Computed properties of Ag2LuB6 (Cmmm)

Ag2LuB6 was built from Mg2ScB6 (Cmmm; itself made from MgB2 by substitution) by replacing Sc by Y, then replacing Y by Lu, then replacing Mg by Ag.

We optimised the atoms and lattice with plane-wave PBEsol in VASP, keeping the symmetry. For comparison we relaxed it with the machine-learned potential PET-OMAD-S.

Computing times, on virtual CPUs of a shared server
Method | k-points | One run
PBEsol (VASP) | 10×9×10 | 6.6 min on 1 CPU
PET-OMAD-S | n/a | under 1 s on 1 CPU
One run is the wall time to compute the 9-atom cell from scratch, at fixed geometry with those k-points, plus any analysis of its bands, orbitals and charges, which differs between methods.

The density of states is a broadened average over interpolated bands, and can be 20% or more from the value at the Fermi level itself.

The crystal is orthorhombic (Cmmm). Its primitive cell in extended XYZ format, in Å:
9
Lattice="-3.1305 0 0 0 0 -3.7719 -1.5652 -7.8745 0" pbc="T T T"
B -1.565 -3.535 -1.886
B -3.13 -4.34 -1.886
B -3.13 -0.914 -1.886
B -1.565 -1.789 -1.886
B -3.13 -6.086 -1.886
B -1.565 -6.96 -1.886
Ag -1.565 -5.268 0
Ag -3.13 -2.606 0
Lu -1.565 0 0

Property | PBEsol | PET-OMAD-S
Formation energy (eV/atom) | 0.070 | 0.138
Volume per atom (Å³) | 10.33 | 10.26
Density of states within 0.4 eV of E_F (states/eV per atom) | 0.28 | n/a

It has no band gap in PBEsol.

At 0 K, PET-OMAD-S finds it unstable against strain. In PBEsol it is unstable against its elements.